Relaxed structures: Ta4AlSi

In Ta4AlSi, one Ta atom in 16 was replaced by Nb, Mo or W. All runs used one cell of 24 atoms, in which the atoms and the lattice relaxed.

Ta4AlSi (P4/mcc), relaxed in r2SCAN:
{"group": "P4/mcc", "cell": {"a": 6.25, "c": 5.087}, "sites": [["Al", "2a", 0, 0, 0.25], ["Si", "2c", 0.5, 0.5, 0.25], ["Ta", "8m", 0.1678, 0.3484, 0]]}

Ta4AlSi (P4/mcc), relaxed in PBEsol:
{"group": "P4/mcc", "cell": {"a": 6.216, "c": 5.074}, "sites": [["Al", "2a", 0, 0, 0.25], ["Si", "2c", 0.5, 0.5, 0.25], ["Ta", "8m", 0.1671, 0.3487, 0]]}

Ta4AlSi (P4/mcc), relaxed in r2SCAN+D3(BJ)-ATM:
{"group": "P4/mcc", "cell": {"a": 6.233, "c": 5.074}, "sites": [["Al", "2a", 0, 0, 0.25], ["Si", "2c", 0.5, 0.5, 0.25], ["Ta", "8m", 0.1676, 0.3483, 0]]}

Ta4AlSi (P4/mcc), relaxed in HSE06:
{"group": "P4/mcc", "cell": {"a": 6.25, "c": 5.085}, "sites": [["Al", "2a", 0, 0, 0.25], ["Si", "2c", 0.5, 0.5, 0.25], ["Ta", "8m", 0.1685, 0.3484, 0]]}

Nb substituting for Ta in Ta4AlSi (P4/mcc), 1 in 16, relaxed in r2SCAN:
24
Lattice="6.2517 -0.0009 5.0941 -0.0009 6.2481 5.0941 -6.2517 0.0009 5.0941" pbc="T T T"
Al 0 0.007 1.273
Ta -2.176 1.048 5.094
Ta 4.069 1.044 5.094
Ta 1.049 2.176 5.094
Ta -1.051 4.075 5.094
Si -3.131 3.126 6.367
Si 3.128 3.122 6.366
Ta -4.07 1.045 7.646
Ta 2.181 1.045 7.636
Ta -1.055 2.178 7.631
Ta 1.048 4.075 7.631
Ta -2.178 5.199 7.644
Ta 4.074 5.198 7.638
Ta 5.197 2.177 7.651
Ta -5.204 4.075 7.651
Al 0 0.007 8.915
Si -3.124 3.123 8.916
Si 3.12 3.125 8.915
Al -0.001 6.246 8.915
Nb 1.053 2.175 10.188
Ta -1.043 4.063 10.188
Ta -4.074 5.197 10.188
Ta 2.179 5.205 10.188
Al -0.001 6.246 11.462

Nb substituting for Ta in Ta4AlSi (P4/mcc), 1 in 16, relaxed in PBEsol:
24
Lattice="6.2156 -0.0012 5.08 -0.0012 6.2125 5.08 -6.2156 0.0012 5.08" pbc="T T T"
Al 0 0.008 1.269
Ta -2.165 1.038 5.08
Ta 4.044 1.034 5.08
Ta 1.038 2.166 5.08
Ta -1.042 4.05 5.08
Si -3.115 3.108 6.349
Si 3.11 3.104 6.349
Ta -4.045 1.036 7.625
Ta 2.17 1.034 7.615
Ta -1.045 2.167 7.61
Ta 5.171 2.166 7.63
Ta 1.037 4.05 7.609
Ta -5.178 4.051 7.631
Ta -2.167 5.173 7.623
Ta 4.049 5.172 7.617
Al 0 0.008 8.891
Si -3.106 3.106 8.892
Si 3.101 3.107 8.891
Al -0.001 6.21 8.89
Nb 1.043 2.164 10.16
Ta -1.03 4.036 10.16
Ta -4.05 5.173 10.16
Ta 2.167 5.179 10.16
Al -0.001 6.21 11.43

Nb substituting for Ta in Ta4AlSi (P4/mcc), 1 in 16, relaxed in HSE06:
24
Lattice="6.2513 -0.0011 5.0878 -0.0011 6.2478 5.0878 -6.2513 0.0011 5.0878" pbc="T T T"
Al 0.001 0.009 1.271
Ta 4.07 1.049 5.088
Ta -2.177 1.052 5.088
Ta 1.053 2.176 5.088
Ta -1.055 4.076 5.088
Si -3.132 3.126 6.358
Si 3.127 3.122 6.359
Ta 2.18 1.049 7.628
Ta -4.071 1.05 7.635
Ta -1.06 2.178 7.621
Ta 5.191 2.177 7.643
Ta -5.2 4.075 7.641
Ta 1.052 4.074 7.622
Ta -2.178 5.194 7.634
Ta 4.074 5.193 7.63
Al 0.001 0.009 8.905
Si -3.124 3.123 8.905
Si 3.119 3.125 8.905
Al -0.002 6.246 8.904
Nb 1.062 2.175 10.176
Ta -1.045 4.06 10.176
Ta -4.075 5.191 10.176
Ta 2.177 5.2 10.176
Al -0.002 6.246 11.448

Mo substituting for Ta in Ta4AlSi (P4/mcc), 1 in 16, relaxed in r2SCAN:
24
Lattice="6.2329 -0.0097 5.0872 -0.0098 6.229 5.0872 -6.2329 0.0097 5.0872" pbc="T T T"
Al 0.008 0.032 1.264
Ta -2.172 1.045 5.087
Ta 4.052 1.032 5.087
Ta 1.043 2.175 5.087
Ta -1.067 4.076 5.087
Si -3.15 3.117 6.346
Si 3.122 3.111 6.353
Ta 2.17 1.043 7.624
Ta -4.063 1.053 7.637
Ta -1.071 2.176 7.605
Ta 1.036 4.068 7.609
Ta -2.181 5.184 7.633
Ta 4.052 5.174 7.629
Ta 5.162 2.166 7.657
Ta -5.197 4.078 7.653
Al 0.008 0.032 8.91
Si -3.111 3.121 8.909
Si 3.082 3.107 8.916
Al -0.015 6.226 8.902
Mo 1.086 2.133 10.174
Ta -0.981 4.003 10.174
Ta -4.068 5.182 10.174
Ta 2.15 5.19 10.174
Al -0.015 6.226 11.447

Mo substituting for Ta in Ta4AlSi (P4/mcc), 1 in 16, relaxed in PBEsol:
24
Lattice="6.198 -0.0111 5.0729 -0.0111 6.1957 5.0729 -6.198 0.0111 5.0729" pbc="T T T"
Al 0.009 0.032 1.26
Ta -2.162 1.037 5.073
Ta 4.027 1.023 5.073
Ta 1.031 2.165 5.073
Ta -1.059 4.053 5.073
Si -3.135 3.1 6.329
Si 3.104 3.096 6.334
Ta -4.038 1.043 7.62
Ta 2.161 1.032 7.598
Ta -1.06 2.166 7.586
Ta 5.138 2.154 7.633
Ta 1.025 4.044 7.588
Ta -5.173 4.055 7.63
Ta 4.028 5.149 7.609
Ta -2.17 5.161 7.61
Al 0.009 0.032 8.885
Si -3.094 3.107 8.884
Si 3.063 3.088 8.89
Al -0.018 6.192 8.877
Mo 1.076 2.122 10.146
Ta -0.972 3.978 10.146
Ta -4.044 5.162 10.146
Ta 2.137 5.163 10.146
Al -0.018 6.192 11.414

Mo substituting for Ta in Ta4AlSi (P4/mcc), 1 in 16, relaxed in HSE06:
24
Lattice="6.2312 -0.0083 5.0829 -0.0083 6.2272 5.0829 -6.2312 0.0083 5.0829" pbc="T T T"
Al 0.008 0.034 1.263
Ta -2.173 1.048 5.083
Ta 4.052 1.034 5.083
Ta 1.048 2.176 5.083
Ta -1.071 4.077 5.083
Si -3.152 3.116 6.337
Si 3.125 3.11 6.347
Ta 2.168 1.05 7.622
Ta -4.063 1.058 7.627
Ta -1.077 2.176 7.593
Ta -5.19 4.077 7.649
Ta 1.041 4.068 7.599
Ta -2.181 5.178 7.627
Ta 4.05 5.169 7.622
Ta 5.154 2.168 7.656
Al 0.008 0.034 8.903
Si -3.106 3.118 8.902
Si 3.079 3.108 8.911
Al -0.014 6.224 8.894
Mo 1.094 2.128 10.166
Ta -0.971 3.992 10.166
Ta -4.067 5.172 10.166
Ta 2.15 5.188 10.166
Al -0.014 6.224 11.437

W substituting for Ta in Ta4AlSi (P4/mcc), 1 in 16, relaxed in r2SCAN:
24
Lattice="6.2318 -0.0088 5.0834 -0.0089 6.2302 5.0834 -6.2318 0.0088 5.0834" pbc="T T T"
Al 0.007 0.022 1.264
Ta -2.174 1.047 5.083
Ta 4.058 1.037 5.083
Ta 1.043 2.174 5.083
Ta -1.062 4.073 5.083
Si -3.138 3.117 6.343
Si 3.119 3.113 6.35
Ta 2.164 1.049 7.626
Ta -4.068 1.058 7.625
Ta -1.064 2.172 7.609
Ta 5.168 2.163 7.641
Ta -5.193 4.074 7.635
Ta 1.039 4.065 7.615
Ta -2.181 5.188 7.624
Ta 4.051 5.179 7.626
Al 0.007 0.022 8.903
Si -3.113 3.122 8.9
Si 3.093 3.108 8.907
Al -0.014 6.229 8.896
W 1.082 2.139 10.167
Ta -0.995 4.016 10.167
Ta -4.068 5.184 10.167
Ta 2.15 5.183 10.167
Al -0.014 6.229 11.438

W substituting for Ta in Ta4AlSi (P4/mcc), 1 in 16, relaxed in PBEsol:
24
Lattice="6.198 -0.0096 5.0693 -0.0096 6.198 5.0693 -6.198 0.0096 5.0693" pbc="T T T"
Al 0.007 0.021 1.261
Ta -2.164 1.039 5.069
Ta 4.034 1.029 5.069
Ta 1.032 2.164 5.069
Ta -1.053 4.05 5.069
Si -3.121 3.101 6.327
Si 3.101 3.098 6.332
Ta -4.044 1.048 7.607
Ta 2.154 1.038 7.601
Ta -1.053 2.162 7.591
Ta 5.145 2.153 7.617
Ta 1.028 4.042 7.595
Ta -5.17 4.052 7.613
Ta -2.171 5.165 7.602
Ta 4.027 5.156 7.606
Al 0.007 0.021 8.878
Si -3.097 3.108 8.876
Si 3.077 3.091 8.881
Al -0.016 6.196 8.871
W 1.071 2.129 10.139
Ta -0.988 3.995 10.139
Ta -4.045 5.164 10.139
Ta 2.138 5.158 10.139
Al -0.016 6.196 11.406

W substituting for Ta in Ta4AlSi (P4/mcc), 1 in 16, relaxed in r2SCAN+D3(BJ)-ATM:
24
Lattice="6.2152 -0.0089 5.0699 -0.0089 6.2133 5.0699 -6.2152 0.0089 5.0699" pbc="T T T"
Al 0.007 0.021 1.261
Ta -2.167 1.043 5.07
Ta 4.048 1.033 5.07
Ta 1.039 2.167 5.07
Ta -1.058 4.062 5.07
Si -3.13 3.109 6.327
Si 3.11 3.104 6.333
Ta 2.157 1.045 7.605
Ta -4.058 1.053 7.605
Ta -1.06 2.166 7.59
Ta 5.155 2.157 7.62
Ta -5.18 4.064 7.614
Ta 1.035 4.055 7.595
Ta -2.175 5.175 7.604
Ta 4.041 5.166 7.606
Al 0.007 0.021 8.879
Si -3.105 3.113 8.877
Si 3.086 3.1 8.883
Al -0.014 6.212 8.872
W 1.078 2.133 10.14
Ta -0.993 4.007 10.14
Ta -4.058 5.171 10.14
Ta 2.143 5.17 10.14
Al -0.014 6.212 11.408

W substituting for Ta in Ta4AlSi (P4/mcc), 1 in 16, relaxed in HSE06:
24
Lattice="6.2312 -0.0079 5.0793 -0.0079 6.2293 5.0793 -6.2312 0.0079 5.0793" pbc="T T T"
Al 0.007 0.023 1.263
Ta -2.174 1.05 5.079
Ta 4.059 1.039 5.079
Ta 1.048 2.174 5.079
Ta -1.065 4.074 5.079
Si -3.138 3.117 6.336
Si 3.12 3.112 6.344
Ta -4.069 1.063 7.615
Ta 2.162 1.055 7.623
Ta -1.07 2.172 7.6
Ta 5.161 2.164 7.638
Ta -5.186 4.074 7.631
Ta 1.045 4.066 7.607
Ta -2.182 5.182 7.619
Ta 4.049 5.174 7.619
Al 0.007 0.023 8.895
Si -3.111 3.12 8.894
Si 3.093 3.109 8.902
Al -0.013 6.228 8.888
W 1.087 2.135 10.159
Ta -0.993 4.013 10.159
Ta -4.068 5.176 10.159
Ta 2.15 5.181 10.159
Al -0.013 6.228 11.429
